Relaxed structures: WMoS2Se2

A uniaxial stress strained WMoS2Se2 along [010]. Positive strain is tensile. Indices refer to the conventional cell of the ordered crystal (Cm). The atoms and the rest of the lattice relaxed, so that the only stress is the imposed one.

WMoS2Se2 (Cm), relaxed in PBE+D3(BJ) (VASP):
{"group": "Cm", "cell": {"a": 12.609, "b": 3.217, "c": 5.573, "beta": 99.14}, "sites": [["Mo", "2a", 0.4986, 0.5, 0.0046], ["S", "2a", 0.1242, 0, 0.3773], ["S", "2a", 0.3741, 0.5, 0.2897], ["Se", "2a", 0.1345, 0.5, 0.8826], ["Se", "2a", 0.3631, 0, 0.7827], ["W", "2a", 0.4995, 0, 0.4945]]}

WMoS2Se2 (Cm), -0.8% uniaxial strain along [010], relaxed in PBE+D3(BJ) (VASP):
{"group": "Cm", "cell": {"a": 12.636, "b": 3.191, "c": 5.582, "beta": 99.25}, "sites": [["Mo", "2a", 0.4985, 0.5, 0.0049], ["S", "2a", 0.1243, 0, 0.3777], ["S", "2a", 0.374, 0.5, 0.2888], ["Se", "2a", 0.1346, 0.5, 0.8831], ["Se", "2a", 0.363, 0, 0.7818], ["W", "2a", 0.4995, 0, 0.495]]}

WMoS2Se2 (Cm), +0.8% uniaxial strain along [010], relaxed in PBE+D3(BJ) (VASP):
{"group": "Cm", "cell": {"a": 12.583, "b": 3.242, "c": 5.564, "beta": 99.01}, "sites": [["Mo", "2a", 0.4986, 0.5, 0.0043], ["S", "2a", 0.1242, 0, 0.377], ["S", "2a", 0.3741, 0.5, 0.2906], ["Se", "2a", 0.1344, 0.5, 0.882], ["Se", "2a", 0.3631, 0, 0.7836], ["W", "2a", 0.4995, 0, 0.4939]]}

WMoS2Se2 (Cm), +1.6% uniaxial strain along [010], relaxed in PBE+D3(BJ) (VASP):
{"group": "Cm", "cell": {"a": 12.556, "b": 3.268, "c": 5.554, "beta": 98.88}, "sites": [["Mo", "2a", 0.0014, 0, 0.9961], ["S", "2a", 0.1258, 0, 0.7085], ["S", "2a", 0.3759, 0.5, 0.6234], ["Se", "2a", 0.1368, 0.5, 0.2155], ["Se", "2a", 0.3656, 0, 0.1186], ["W", "2a", 0.0005, 0.5, 0.5066]]}

WMoS2Se2 (Cm), +1.6% uniaxial strain along [010], other dimensions held, relaxed in PBE+D3(BJ) (VASP):
{"group": "Cm", "cell": {"a": 12.609, "b": 3.268, "c": 5.573, "beta": 99.14}, "sites": [["Mo", "2a", 0.0014, 0, 0.9959], ["S", "2a", 0.1253, 0, 0.7097], ["S", "2a", 0.3765, 0.5, 0.6224], ["Se", "2a", 0.1362, 0.5, 0.2167], ["Se", "2a", 0.3662, 0, 0.1176], ["W", "2a", 0.0006, 0.5, 0.5065]]}
